Trigonal BaB2PbO6 from first principles

The starting structure is a calculated one, made by putting other elements into a structure from the Materials Project or the Crystallography Open Database and relaxing it with the learned potential PET-OMat.

We optimised the atoms and lattice with plane-wave r2SCAN in our DFT code, keeping the symmetry. We then ran the hybrid HSE06 (VASP) on the result. For comparison we relaxed it with PBEsol (our DFT code).

Computing times, on virtual CPUs of a shared AMD EPYC server
Method | k-points | One run
r2SCAN (our DFT code) | 6×6×6 | 40 s on 1 CPU
PBEsol (our DFT code) | 6×6×6 | 26 s on 1 CPU
SCAN (VASP) | 6×6×6 | not given
v2-sregTM (VASP) | 6×6×6 | not given
DD-r2SCANH (VASP) | 3×3×3 | not given
HSE06 (VASP) | 3×3×3 | not given
One run is the wall time to compute the 10-atom cell from scratch, at fixed geometry with those k-points, plus any analysis of its bands, orbitals and charges, which differs between methods. One run of DD-r2SCANH (VASP) leaves out the run for its permittivity.

Spin-orbit coupling is left out of the properties listed below, though the crystal holds Pb.

The crystal is trigonal (R-3). Its primitive cell in POSCAR format:
BaB2PbO6
1.0
2.5556 0 4.4264
-5.1111 0 0
2.5556 -6.0672 -1.4755
B O Ba Pb
2 6 1 1
Direct
0.2329 0.4659 0.6988
0.7671 0.5341 0.3012
0.4814 0.4299 0.7108
0.5186 0.5701 0.2892
0.2808 0.7622 0.7108
0.7192 0.2378 0.2892
0.9486 0.2294 0.7108
0.0514 0.7706 0.2892
0 0 0
0.5 0 0.5

Property | r2SCAN | HSE06 | PBEsol
Band gap (eV) | 2.51 | 3.56 | 2.02
Formation energy (eV/atom) | −2.326 | n/a | −2.193
Volume per atom (Å³) | 13.73 | n/a | 13.64
Mean static permittivity | 12.6 | n/a | 13.5
Bulk modulus (GPa) | n/a | n/a | 93
Harmonic-mean electron mass (m_e) | 0.853 | n/a | 0.834

In r2SCAN the gap is indirect; the valence edge is mainly O p; the conduction edge is mainly O p and Pb s. The hybrid DD-r2SCANH in the program VASP disagrees on the band gap, giving 4.90 eV.

At 0 K, r2SCAN finds no imaginary vibration at the zone centre.